Relaxed structures: MgBeZn4Se6

In MgBeZn4Se6, one Zn atom in 12 (site 1 of 4) was replaced by Ag, In or Sb. All runs used one cell of 36 atoms, in which the atoms and the lattice relaxed.

MgBeZn4Se6 (P3m1), relaxed in PBEsol (VASP):
{"group": "P3m1", "cell": {"a": 3.959, "c": 19.52}, "sites": [["Be", "1a", 0, 0, 0.0065], ["Mg", "1c", "2/3", "1/3", 0.8415], ["Se", "1a", 0, 0, 0.1198], ["Se", "1a", 0, 0, 0.6222], ["Se", "1b", "1/3", "2/3", 0.2871], ["Se", "1b", "1/3", "2/3", 0.7895], ["Se", "1c", "2/3", "1/3", 0.4547], ["Se", "1c", "2/3", "1/3", 0.9738], ["Zn", "1a", 0, 0, 0.4975], ["Zn", "1b", "1/3", "2/3", 0.1625], ["Zn", "1b", "1/3", "2/3", 0.6649], ["Zn", "1c", "2/3", "1/3", 0.33]]}

Ag substituting for Zn (site 1 of 4) in MgBeZn4Se6 (P3m1), 1 in 12, relaxed in PBEsol (VASP):
{"group": "P31m", "cell": {"a": 6.854, "c": 19.653}, "sites": [["Ag", "1a", 0, 0, 0.3317], ["Be", "3c", 0, 0.3339, 0.9926], ["Mg", "3c", 0, 0.6633, 0.1566], ["Se", "1a", 0, 0, 0.2022], ["Se", "1a", 0, 0, 0.7139], ["Se", "2b", "1/3", "2/3", 0.2114], ["Se", "2b", "1/3", "2/3", 0.7135], ["Se", "3c", 0, 0.3331, 0.8798], ["Se", "3c", 0, 0.3438, 0.3808], ["Se", "3c", 0, 0.6648, 0.0248], ["Se", "3c", 0, 0.6693, 0.5471], ["Zn", "1a", 0, 0, 0.8377], ["Zn", "2b", "1/3", "2/3", 0.3349], ["Zn", "2b", "1/3", "2/3", 0.8376], ["Zn", "3c", 0, 0.3366, 0.5039], ["Zn", "3c", 0, 0.6671, 0.6711]]}

In substituting for Zn (site 1 of 4) in MgBeZn4Se6 (P3m1), 1 in 12, spin-polarized, relaxed in PBEsol (VASP):
{"group": "P31m", "cell": {"a": 6.891, "c": 19.775}, "sites": [["Be", "3c", 0, 0.6652, 0.991], ["In", "1a", 0, 0, 0.3241], ["Mg", "3c", 0, 0.3503, 0.1537], ["Se", "1a", 0, 0, 0.1856], ["Se", "1a", 0, 0, 0.7146], ["Se", "2b", "1/3", "2/3", 0.2129], ["Se", "2b", "1/3", "2/3", 0.7143], ["Se", "3c", 0, 0.331, 0.5492], ["Se", "3c", 0, 0.3376, 0.0231], ["Se", "3c", 0, 0.6479, 0.3843], ["Se", "3c", 0, 0.6673, 0.8792], ["Zn", "1a", 0, 0, 0.8375], ["Zn", "2b", "1/3", "2/3", 0.3372], ["Zn", "2b", "1/3", "2/3", 0.8377], ["Zn", "3c", 0, 0.3327, 0.6728], ["Zn", "3c", 0, 0.664, 0.508]]}

Sb substituting for Zn (site 1 of 4) in MgBeZn4Se6 (P3m1), 1 in 12, spin-polarized, relaxed in PBEsol (VASP):
{"group": "P31m", "cell": {"a": 6.859, "c": 19.905}, "sites": [["Be", "3c", 0, 0.3348, 0.0093], ["Mg", "3c", 0, 0.6384, 0.8468], ["Sb", "1a", 0, 0, 0.6936], ["Se", "1a", 0, 0, 0.2848], ["Se", "1a", 0, 0, 0.8327], ["Se", "2b", "1/3", "2/3", 0.2845], ["Se", "2b", "1/3", "2/3", 0.7835], ["Se", "3c", 0, 0.3319, 0.1205], ["Se", "3c", 0, 0.3413, 0.6136], ["Se", "3c", 0, 0.6594, 0.9771], ["Se", "3c", 0, 0.6682, 0.449], ["Zn", "1a", 0, 0, 0.1627], ["Zn", "2b", "1/3", "2/3", 0.1618], ["Zn", "2b", "1/3", "2/3", 0.6583], ["Zn", "3c", 0, 0.3353, 0.4906], ["Zn", "3c", 0, 0.6668, 0.3264]]}
